Tetragonal NaTlI2 from first principles

NaTlI2 was derived from KTlI2 (P4/mmm; itself made from TlBr by substitution) by replacing K by Na.

How was it computed?
VASP relaxed the cell in PBE, with PBE PAW potentials (Na_pv, I, Tl_d), a 450 eV cutoff, Gaussian smearing of 0.02 eV. That geometry also served for the hybrid HSE06@PBE (GPAW) and r2SCAN (GPAW). A copy was also relaxed with the machine-learned potential MACE-MPA-0.

Computing times, on virtual CPUs of a shared server
Method | k-points | One run
PBE (VASP) | 7×7×4 | not given
r2SCAN (GPAW) | 7×7×4 | 2.5 min on 2 CPUs
HSE06@PBE (GPAW) | 4×4×2 | 51 s on 2 CPUs
MACE-MPA-0 | n/a | under 1 s on 1 CPU
One run is the wall time to compute the 4-atom cell from scratch, at fixed geometry with those k-points, plus any analysis of its bands, orbitals and charges, which differs between methods.

A machine-learned potential finds that this structure, once disturbed, distorts and gains at least 98 meV per atom. The HSE06@PBE k-mesh misses a band edge, which was reached by a step of 0.48 eV along the PBE bands. Spin-orbit coupling is left out of the properties listed below, though the crystal holds I and Tl. The formation energy's elemental references include the I2 molecule. In PBE, the valence edge lies off the points of symmetry and was only roughly located, which at times puts the hole mass 10% or more off.

What does the calculation predict?
Band gap (eV): PBE gives 2.19, HSE06@PBE gives 2.81, r2SCAN gives 2.57
Formation energy (eV/atom): PBE gives −0.966, MACE-MPA-0 gives −1.003
Volume per atom (Å³): PBE gives 36.42, MACE-MPA-0 gives 36.72
Harmonic-mean hole mass (m_e): PBE gives 0.66
Long-wavelength refractive index: PBE gives 2.25
Highest TO phonon at Γ (cm⁻¹): PBE gives 101, MACE-MPA-0 gives 117

In PBE the gap is indirect; the valence edge is mainly I p; the conduction edge is mainly Tl p.

What is known of its stability?
At 0 K, PBE finds a vibration that is very soft or unstable.

Where are the atoms?
The crystal is tetragonal (P4/mmm). Its primitive cell in POSCAR format:
NaTlI2
1.0
4.1635 0 0
0 4.1635 0
0 0 8.405
Na I Tl
1 2 1
Direct
0 0 0.5
0.5 0.5 0.2625
0.5 0.5 0.7375
0 0 0